Tetragonal TiNbC from first principles

TiNbC was built from TiVC (I41md; itself made from Ti2C by substitution) by replacing V by Nb.

How was it computed?
The geometry is from r2SCAN (500 eV cutoff) under symmetry constraints. Values from the hybrid HSE06 follow a separate relaxation.

Computing times, on virtual CPUs of a shared AMD EPYC server
Method | k-points | One run
r2SCAN | 7×7×7 | 86 s on 1 CPU
r2SCAN+SOC | 7×7×7 | 1.9 min on 2 CPUs
HSE06 | 7×7×7 | 85 s on 8 CPUs
One run is the wall time to compute the 12-atom cell from scratch, at fixed geometry with those k-points, plus any analysis of its bands, orbitals and charges, which differs between methods.

The formation energy's elemental references include diamond-cubic C. The resistivity is only the part that phonons cause in a perfect, ordered crystal, by the Boltzmann equation with harmonic phonons and no thermal expansion. In tests, half of 74 compounds measured 1.1 to 2 times r2SCAN's value, or 1.2 to 2.1 times PBEsol's, in part from their defects. A quarter measured more, carbides often several times as much, and a few about a third less than was computed. The mean over directions is the inverse of the mean conductivity, and is near a polycrystal's value. HSE06 tends to make a metal's bands too wide and its moments too large, so a GGA is often nearer to measurement.

Where are the atoms?
The crystal is tetragonal (I41md). Its primitive cell in extended XYZ format, in Å:
12
Lattice="-3.0609 3.0609 4.3605 3.0609 -3.0609 4.3605 3.0609 3.0609 -4.3605" pbc="T T T"
C 1.568 0 5.477
C 1.493 3.061 1.117
C 3.061 -1.568 3.297
C 3.061 1.568 3.297
Ti 0 4.545 1.051
Ti 1.577 3.061 3.231
Ti -1.577 3.061 3.231
Ti 0 1.577 1.051
Nb 1.533 0 3.283
Nb 1.528 3.061 -1.077
Nb 0 1.528 5.464
Nb 3.061 1.533 1.103

What is known of its stability?
At 0 K, r2SCAN finds no imaginary vibration in a supercell of 96 atoms.

What does the calculation predict?
Property | Method and value
Formation energy (eV/atom) | r2SCAN gives −0.663, HSE06 gives −0.683
Volume per atom (Å³) | r2SCAN gives 13.62, HSE06 gives 13.39
Resistivity from phonons at 300 K (mean over directions), in μΩ cm | r2SCAN gives 36.2

It has no band gap in r2SCAN, and the states at the Fermi level are mainly Ti d and Nb d. It has none in HSE06 either.